Relaxed structures: ZrPt2S2Se4

In ZrPt2S2Se4, every Zr atom was replaced by Ti, Sn or Hf. Each began in the structure of ZrPt2S2Se4, and the atoms and the lattice relaxed within its symmetry.

ZrPt2S2Se4 (Cm), relaxed in BEEF-vdW (VASP):
{"group": "Cm", "cell": {"a": 18.617, "b": 3.725, "c": 6.357, "beta": 90.1}, "sites": [["Pt", "2a", 0.0005, 0, 0.0073], ["Pt", "2a", 0.1735, 0.5, 0.011], ["S", "2a", 0.2151, 0, 0.2397], ["S", "2a", 0.388, 0.5, 0.2089], ["Se", "2a", 0.0575, 0.5, 0.2251], ["Se", "2a", 0.1152, 0, 0.8041], ["Se", "2a", 0.2762, 0.5, 0.7274], ["Se", "2a", 0.4522, 0, 0.7731], ["Zr", "2a", 0.3217, 0, 0.0034]]}

ZrPt2S2Se4 (Cm), relaxed in optB88-vdW (CP2K):
{"group": "Cm", "cell": {"a": 18.558, "b": 3.719, "c": 5.844, "beta": 90.86}, "sites": [["Pt", "2a", 0.1744, 0.5, 0.0095], ["Pt", "2a", 0.4999, 0.5, 0.0094], ["S", "2a", 0.2159, 0, 0.2597], ["S", "2a", 0.3883, 0.5, 0.2311], ["Se", "2a", 0.0588, 0.5, 0.247], ["Se", "2a", 0.1138, 0, 0.7829], ["Se", "2a", 0.277, 0.5, 0.7032], ["Se", "2a", 0.4502, 0, 0.7529], ["Zr", "2a", 0.3217, 0, 0.0043]]}

TiPt2S2Se4 (Cm), relaxed in r2SCAN+D3(BJ) (our DFT code):
{"group": "Cm", "cell": {"a": 18.205, "b": 3.601, "c": 5.719, "beta": 90.16}, "sites": [["Pt", "2a", 0.1755, 0.5, 0.0099], ["Pt", "2a", 0.4992, 0.5, 0.01], ["S", "2a", 0.2212, 0, 0.2571], ["S", "2a", 0.3844, 0.5, 0.2157], ["Se", "2a", 0.0589, 0.5, 0.2497], ["Se", "2a", 0.1147, 0, 0.783], ["Se", "2a", 0.2805, 0.5, 0.7131], ["Se", "2a", 0.4457, 0, 0.7611], ["Ti", "2a", 0.3199, 0, 0.0004]]}

TiPt2S2Se4 (Cm), relaxed in rVV10 (our DFT code):
{"group": "Cm", "cell": {"a": 18.595, "b": 3.67, "c": 5.662, "beta": 90.03}, "sites": [["Pt", "2a", 0.1761, 0.5, 0.9899], ["Pt", "2a", 0.4988, 0.5, 0.99], ["S", "2a", 0.2218, 0, 0.7358], ["S", "2a", 0.3836, 0.5, 0.7814], ["Se", "2a", 0.0584, 0.5, 0.741], ["Se", "2a", 0.1147, 0, 0.223], ["Se", "2a", 0.2822, 0.5, 0.2942], ["Se", "2a", 0.4453, 0, 0.2469], ["Ti", "2a", 0.319, 0, 0.9979]]}

TiPt2S2Se4 (Cm), relaxed in BEEF-vdW (VASP):
{"group": "Cm", "cell": {"a": 18.454, "b": 3.644, "c": 6.247, "beta": 90.65}, "sites": [["Pt", "2a", 0.176, 0.5, 0.9875], ["Pt", "2a", 0.499, 0.5, 0.9917], ["S", "2a", 0.2213, 0, 0.7586], ["S", "2a", 0.3832, 0.5, 0.8059], ["Se", "2a", 0.0576, 0.5, 0.7667], ["Se", "2a", 0.1164, 0, 0.1995], ["Se", "2a", 0.281, 0.5, 0.2675], ["Se", "2a", 0.4465, 0, 0.2229], ["Ti", "2a", 0.3192, 0, 0.9998]]}

TiPt2S2Se4 (Cm), relaxed in optB88-vdW (CP2K):
{"group": "Cm", "cell": {"a": 18.436, "b": 3.643, "c": 5.731, "beta": 90.09}, "sites": [["Pt", "2a", 0.1767, 0.5, 0.9883], ["Pt", "2a", 0.4986, 0.5, 0.9899], ["S", "2a", 0.2219, 0, 0.7385], ["S", "2a", 0.3833, 0.5, 0.785], ["Se", "2a", 0.0584, 0.5, 0.744], ["Se", "2a", 0.1152, 0, 0.2205], ["Se", "2a", 0.2819, 0.5, 0.2911], ["Se", "2a", 0.445, 0, 0.2435], ["Ti", "2a", 0.319, 0, 0.9992]]}

SnPt2S2Se4 (Cm), relaxed in r2SCAN+D3(BJ) (our DFT code):
{"group": "Cm", "cell": {"a": 19.109, "b": 3.697, "c": 5.644, "beta": 90.25}, "sites": [["Pt", "2a", 0.167, 0.5, 0.9994], ["Pt", "2a", 0.4999, 0.5, 0.9889], ["S", "2a", 0.2152, 0, 0.7757], ["S", "2a", 0.3942, 0.5, 0.7517], ["Se", "2a", 0.0565, 0.5, 0.7556], ["Se", "2a", 0.1101, 0, 0.2239], ["Se", "2a", 0.2719, 0.5, 0.2696], ["Se", "2a", 0.4524, 0, 0.2411], ["Sn", "2a", 0.3327, 0, 0.9941]]}

SnPt2S2Se4 (Cm), relaxed in rVV10 (our DFT code):
{"group": "Cm", "cell": {"a": 19.653, "b": 3.795, "c": 5.453, "beta": 90.31}, "sites": [["Pt", "2a", 0.0001, 0, 0.0126], ["Pt", "2a", 0.3331, 0, 0.9993], ["S", "2a", 0.1051, 0, 0.2615], ["S", "2a", 0.2855, 0.5, 0.2337], ["Se", "2a", 0.0472, 0.5, 0.748], ["Se", "2a", 0.2282, 0, 0.7167], ["Se", "2a", 0.3901, 0.5, 0.7644], ["Se", "2a", 0.4433, 0, 0.2572], ["Sn", "2a", 0.1674, 0.5, 0.0066]]}

SnPt2S2Se4 (Cm), relaxed in BEEF-vdW (VASP) (doubtful: it relaxed to a cell whose proportions differ from the given one's by over 8%):
{"group": "Cm", "cell": {"a": 19.383, "b": 3.752, "c": 6.257, "beta": 90.65}, "sites": [["Pt", "2a", 0.1671, 0.5, 0.9956], ["Pt", "2a", 0.4997, 0.5, 0.9909], ["S", "2a", 0.2153, 0, 0.793], ["S", "2a", 0.394, 0.5, 0.7757], ["Se", "2a", 0.0551, 0.5, 0.7745], ["Se", "2a", 0.111, 0, 0.2019], ["Se", "2a", 0.2712, 0.5, 0.2478], ["Se", "2a", 0.4537, 0, 0.2239], ["Sn", "2a", 0.3328, 0, 0.9966]]}

SnPt2S2Se4 (Cm), relaxed in optB88-vdW (CP2K):
{"group": "Cm", "cell": {"a": 19.546, "b": 3.774, "c": 5.536, "beta": 90.28}, "sites": [["Pt", "2a", 0.1668, 0.5, 0.9992], ["Pt", "2a", 0.4999, 0.5, 0.9883], ["S", "2a", 0.214, 0, 0.7694], ["S", "2a", 0.3958, 0.5, 0.7429], ["Se", "2a", 0.0565, 0.5, 0.7469], ["Se", "2a", 0.1101, 0, 0.2327], ["Se", "2a", 0.2713, 0.5, 0.278], ["Se", "2a", 0.4529, 0, 0.249], ["Sn", "2a", 0.3327, 0, 0.9937]]}

HfPt2S2Se4 (Cm), relaxed in r2SCAN+D3(BJ) (our DFT code):
{"group": "Cm", "cell": {"a": 18.403, "b": 3.67, "c": 5.833, "beta": 91.09}, "sites": [["Hf", "2a", 0.3262, 0, 0.0063], ["Pt", "2a", 0.1716, 0.5, 0.0061], ["Pt", "2a", 0.4998, 0.5, 0.0085], ["S", "2a", 0.2165, 0, 0.2467], ["S", "2a", 0.3894, 0.5, 0.2366], ["Se", "2a", 0.0585, 0.5, 0.2396], ["Se", "2a", 0.112, 0, 0.7851], ["Se", "2a", 0.2756, 0.5, 0.7159], ["Se", "2a", 0.4504, 0, 0.7552]]}

HfPt2S2Se4 (Cm), relaxed in rVV10 (our DFT code):
{"group": "Cm", "cell": {"a": 18.783, "b": 3.739, "c": 5.769, "beta": 90.83}, "sites": [["Hf", "2a", 0.3246, 0, 0.0071], ["Pt", "2a", 0.1724, 0.5, 0.0064], ["Pt", "2a", 0.4998, 0.5, 0.0092], ["S", "2a", 0.2168, 0, 0.2553], ["S", "2a", 0.3882, 0.5, 0.2382], ["Se", "2a", 0.0585, 0.5, 0.2492], ["Se", "2a", 0.1125, 0, 0.7788], ["Se", "2a", 0.2773, 0.5, 0.7065], ["Se", "2a", 0.4498, 0, 0.7493]]}

HfPt2S2Se4 (Cm), relaxed in BEEF-vdW (VASP) (doubtful: it relaxed to a cell whose proportions differ from the given one's by over 8%):
{"group": "Cm", "cell": {"a": 18.644, "b": 3.714, "c": 6.381, "beta": 90.21}, "sites": [["Hf", "2a", 0.3249, 0, 0.0044], ["Pt", "2a", 0.1723, 0.5, 0.0098], ["Pt", "2a", 0.4997, 0.5, 0.007], ["S", "2a", 0.2169, 0, 0.232], ["S", "2a", 0.3876, 0.5, 0.2115], ["Se", "2a", 0.0571, 0.5, 0.2238], ["Se", "2a", 0.1139, 0, 0.8039], ["Se", "2a", 0.2764, 0.5, 0.7351], ["Se", "2a", 0.4511, 0, 0.7727]]}

HfPt2S2Se4 (Cm), relaxed in optB88-vdW (CP2K):
{"group": "Cm", "cell": {"a": 18.555, "b": 3.707, "c": 5.831, "beta": 90.87}, "sites": [["Hf", "2a", 0.3244, 0, 0.0047], ["Pt", "2a", 0.1734, 0.5, 0.0087], ["Pt", "2a", 0.4992, 0.5, 0.0092], ["S", "2a", 0.2177, 0, 0.254], ["S", "2a", 0.3874, 0.5, 0.2338], ["Se", "2a", 0.0584, 0.5, 0.2472], ["Se", "2a", 0.113, 0, 0.7817], ["Se", "2a", 0.2774, 0.5, 0.7092], ["Se", "2a", 0.4492, 0, 0.7514]]}

TiPt2S2Se4 (Cm), held on the lattice of ZrPt2S2Se4, relaxed in r2SCAN+D3(BJ) (our DFT code):
{"group": "Cm", "cell": {"a": 18.359, "b": 3.681, "c": 5.822, "beta": 91.18}, "sites": [["Pt", "2a", 0.1746, 0.5, 0.0091], ["Pt", "2a", 0.4995, 0.5, 0.0101], ["S", "2a", 0.2219, 0, 0.247], ["S", "2a", 0.3857, 0.5, 0.2092], ["Se", "2a", 0.0595, 0.5, 0.2419], ["Se", "2a", 0.1137, 0, 0.7896], ["Se", "2a", 0.2785, 0.5, 0.7223], ["Se", "2a", 0.4456, 0, 0.7695], ["Ti", "2a", 0.321, 0, 0.0014]]}

TiPt2S2Se4 (Cm), held on the lattice of ZrPt2S2Se4, relaxed in rVV10 (our DFT code):
{"group": "Cm", "cell": {"a": 18.736, "b": 3.748, "c": 5.767, "beta": 90.9}, "sites": [["Pt", "2a", 0.1753, 0.5, 0.0091], ["Pt", "2a", 0.4991, 0.5, 0.0104], ["S", "2a", 0.2224, 0, 0.2547], ["S", "2a", 0.3847, 0.5, 0.212], ["Se", "2a", 0.0591, 0.5, 0.2512], ["Se", "2a", 0.1139, 0, 0.7834], ["Se", "2a", 0.2804, 0.5, 0.7144], ["Se", "2a", 0.4452, 0, 0.7618], ["Ti", "2a", 0.3199, 0, 0.0031]]}

TiPt2S2Se4 (Cm), held on the lattice of ZrPt2S2Se4, relaxed in BEEF-vdW (VASP):
{"group": "Cm", "cell": {"a": 18.618, "b": 3.725, "c": 6.358, "beta": 90.01}, "sites": [["Pt", "2a", 0.1751, 0.5, 0.9887], ["Pt", "2a", 0.4992, 0.5, 0.9915], ["S", "2a", 0.2215, 0, 0.7687], ["S", "2a", 0.3841, 0.5, 0.8119], ["Se", "2a", 0.0578, 0.5, 0.7746], ["Se", "2a", 0.1157, 0, 0.1932], ["Se", "2a", 0.2799, 0.5, 0.2584], ["Se", "2a", 0.4466, 0, 0.2143], ["Ti", "2a", 0.3202, 0, 0.9987]]}

TiPt2S2Se4 (Cm), held on the lattice of ZrPt2S2Se4, relaxed in optB88-vdW (CP2K):
{"group": "Cm", "cell": {"a": 18.559, "b": 3.72, "c": 5.842, "beta": 90.88}, "sites": [["Pt", "2a", 0.1759, 0.5, 0.0107], ["Pt", "2a", 0.4989, 0.5, 0.0105], ["S", "2a", 0.2226, 0, 0.252], ["S", "2a", 0.3843, 0.5, 0.2086], ["Se", "2a", 0.0591, 0.5, 0.2481], ["Se", "2a", 0.1143, 0, 0.7859], ["Se", "2a", 0.28, 0.5, 0.7175], ["Se", "2a", 0.4449, 0, 0.7652], ["Ti", "2a", 0.3198, 0, 0.0014]]}
